Relaxed structures: HfMoWTiO8

Biaxial strain was applied to HfMoWTiO8 in the (100) plane. Positive strain is tensile. Indices refer to the conventional cell of the ordered crystal (Pmmm). The atoms and the rest of the lattice relaxed, so that the only stress is the imposed one.

HfMoWTiO8 (Pmmm), -1% biaxial strain in the (100) plane, spin-polarized, relaxed in PBE (VASP):
{"group": "Pmmm", "cell": {"a": 3.043, "b": 6.682, "c": 6.847}, "sites": [["Hf", "1b", 0.5, 0, 0], ["Mo", "1c", 0, 0, 0.5], ["O", "2m", 0, 0.2054, 0], ["O", "2n", 0, 0.307, 0.5], ["O", "2s", 0.5, 0, 0.2995], ["O", "2t", 0.5, 0.5, 0.1994], ["Ti", "1h", 0.5, 0.5, 0.5], ["W", "1e", 0, 0.5, 0]]}

HfMoWTiO8 (Pmmm), +1% biaxial strain in the (100) plane, spin-polarized, relaxed in PBE (VASP):
{"group": "Pmmm", "cell": {"a": 2.983, "b": 6.817, "c": 6.985}, "sites": [["Hf", "1b", 0.5, 0, 0], ["Mo", "1c", 0, 0, 0.5], ["O", "2m", 0, 0.208, 0], ["O", "2n", 0, 0.3062, 0.5], ["O", "2s", 0.5, 0, 0.2967], ["O", "2t", 0.5, 0.5, 0.2002], ["Ti", "1h", 0.5, 0.5, 0.5], ["W", "1e", 0, 0.5, 0]]}

HfMoWTiO8 (Pmmm), +2% biaxial strain in the (100) plane, spin-polarized, relaxed in PBE (VASP):
{"group": "Pmmm", "cell": {"a": 2.954, "b": 6.884, "c": 7.054}, "sites": [["Hf", "1b", 0.5, 0, 0], ["Mo", "1c", 0, 0, 0.5], ["O", "2m", 0, 0.2096, 0], ["O", "2n", 0, 0.3059, 0.5], ["O", "2s", 0.5, 0, 0.2958], ["O", "2t", 0.5, 0.5, 0.2004], ["Ti", "1h", 0.5, 0.5, 0.5], ["W", "1e", 0, 0.5, 0]]}

HfMoWTiO8 (Pmmm), +2% biaxial strain in the (100) plane, other dimensions held, spin-polarized, relaxed in PBE (VASP):
{"group": "Pmmm", "cell": {"a": 3.012, "b": 6.884, "c": 7.054}, "sites": [["Hf", "1b", 0.5, 0, 0], ["Mo", "1c", 0, 0, 0.5], ["O", "2m", 0, 0.2072, 0], ["O", "2n", 0, 0.3081, 0.5], ["O", "2s", 0.5, 0, 0.2976], ["O", "2t", 0.5, 0.5, 0.1971], ["Ti", "1h", 0.5, 0.5, 0.5], ["W", "1e", 0, 0.5, 0]]}
